Ag4CuNiIn2 (Pmm2)

This crystal was built from Ag4CuNiSn2 (Pmm2; itself made from Ag3Sn by substitution) by replacing Sn by In.

Method
The geometry is from PBE (420 eV cutoff) under symmetry constraints. Values from the machine-learned potential MACE-MPA-0 follow a separate relaxation.

Computing times, on virtual CPUs of a shared Intel Xeon (Granite Rapids) server
Method | k-points | One run
PBE | 9×7×8 | 2.6 min on 2 CPUs
MACE-MPA-0 | n/a | under 1 s on 1 CPU
One run is the wall time to compute the 8-atom cell from scratch, at fixed geometry with those k-points, plus any analysis of its bands, orbitals and charges, which differs between methods.

The density of states is a broadened average over interpolated bands, and can be 20% or more from the value at the Fermi level itself. The properties listed below are for a state with no moment on Ni.

Properties
Property | Method and value
Formation energy (eV/atom) | PBE gives 0.031, MACE-MPA-0 gives 0.025
Volume per atom (Å³) | PBE gives 17.18, MACE-MPA-0 gives 17.18
Bulk modulus (GPa) | MACE-MPA-0 gives 89
Density of states at E_F (states/eV per atom) | PBE gives 0.40

It has no band gap in PBE, and the states at the Fermi level are mainly In p and Ni d.

Stability
At 0 K, MACE-MPA-0 finds no imaginary vibration in a supercell of 64 atoms. In PBE it is unstable against its elements.

Structure
data_Ag4CuNiIn2
_symmetry_space_group_name_H-M 'Pmm2'
_symmetry_Int_Tables_number 25
_cell_length_a 4.682
_cell_length_b 5.676
_cell_length_c 5.173
_cell_angle_alpha 90
_cell_angle_beta 90
_cell_angle_gamma 90
loop_
_atom_site_label
_atom_site_fract_x
_atom_site_fract_y
_atom_site_fract_z
Ni1 0.5 0 0.6529
Cu1 0 0.5 0.3275
Ag1 0 0.2493 0.8454
Ag2 0.5 0.2482 0.1578
In1 0 0 0.365
In2 0.5 0.5 0.6481